InAl5P6 (C222)

The starting structure is that of AlP (F-43m), with 1/6 of the Al replaced by In in one ordered arrangement.

How was it computed?
We optimised the atoms and lattice with plane-wave r2SCAN in VASP, keeping the symmetry. We then ran the hybrid HSE06@PBE (GPAW) on the result. For comparison we relaxed it with PBEsol (VASP).

Computing times, on virtual CPUs of a shared Intel Xeon server
Method | k-points | One run
r2SCAN (VASP) | 5×5×5 | not given
r2SCAN (GPAW) | 5×5×5 | 11 min on 8 CPUs
PBEsol (VASP) | 5×5×5 | not given
r2SCAN+D3(BJ) (VASP) | 5×5×5 | not given
HSE06@PBE (GPAW) | 3×3×3 | 3.2 min on 2 CPUs
One run is the wall time to compute the 12-atom cell from scratch, at fixed geometry with those k-points, plus any analysis of its bands, orbitals and charges, which differs between methods.

The formation energy's elemental references include orthorhombic P.

Where are the atoms?
The crystal is orthorhombic (C222). Its primitive cell in extended XYZ format, in Å:
12
Lattice="7.0028 5.256 0 -8.7558 0 0 0 0 5.5404" pbc="T T T"
Al 1.768 3.51 0
Al -6.087 0.89 2.77
Al -3.521 1.746 0
Al -0.877 2.628 2.77
Al 4.334 4.366 2.77
P -4.378 0 1.362
P 3.501 2.628 4.179
P -2.682 3.416 1.459
P 0.094 4.342 4.082
P -1.847 0.914 4.082
P 0.928 1.84 1.459
In 0 0 0

Al has 4 P at 2.37 to 2.39 Å; In has 4 P at 2.52 Å.

What does the calculation predict?
Band gap (eV): r2SCAN gives 1.94, HSE06@PBE gives 2.32, PBEsol gives 1.49
Formation energy (eV/atom): r2SCAN gives −0.679, PBEsol gives −0.508
Volume per atom (Å³): r2SCAN gives 21.25, PBEsol gives 21.19
Harmonic-mean hole mass (m_e): r2SCAN gives 0.35, PBEsol gives 0.36

In r2SCAN the gap is nearly direct; the valence edge is mainly P p; the conduction edge is mainly Al p and P s.

What is known of its stability?
At 0 K, the machine-learned potential PET-MAD-S 1.6+D3(BJ) finds no imaginary vibration in a supercell of 24 atoms.